Relaxed structures: SrSnTi2O6

Hydrostatic pressure was applied to SrSnTi2O6. The atoms and the lattice relaxed at each pressure.

SrSnTi2O6 (P4/mmm), at 2 GPa, relaxed in PBEsol (GPAW):
{"group": "P4/mmm", "cell": {"a": 3.888, "c": 7.781}, "sites": [["O", "1c", 0.5, 0.5, 0], ["O", "1d", 0.5, 0.5, 0.5], ["O", "4i", 0, 0.5, 0.2469], ["Sn", "1b", 0, 0, 0.5], ["Sr", "1a", 0, 0, 0], ["Ti", "2h", 0.5, 0.5, 0.2496]]}

SrSnTi2O6 (P4/mmm), at 4 GPa, relaxed in PBEsol (GPAW):
{"group": "P4/mmm", "cell": {"a": 3.875, "c": 7.756}, "sites": [["O", "1c", 0.5, 0.5, 0], ["O", "1d", 0.5, 0.5, 0.5], ["O", "4i", 0, 0.5, 0.2469], ["Sn", "1b", 0, 0, 0.5], ["Sr", "1a", 0, 0, 0], ["Ti", "2h", 0.5, 0.5, 0.2496]]}

SrSnTi2O6 (P4/mmm), at 8 GPa, relaxed in PBEsol (GPAW):
{"group": "P4/mmm", "cell": {"a": 3.851, "c": 7.708}, "sites": [["O", "1c", 0.5, 0.5, 0], ["O", "1d", 0.5, 0.5, 0.5], ["O", "4i", 0, 0.5, 0.2468], ["Sn", "1b", 0, 0, 0.5], ["Sr", "1a", 0, 0, 0], ["Ti", "2h", 0.5, 0.5, 0.2495]]}
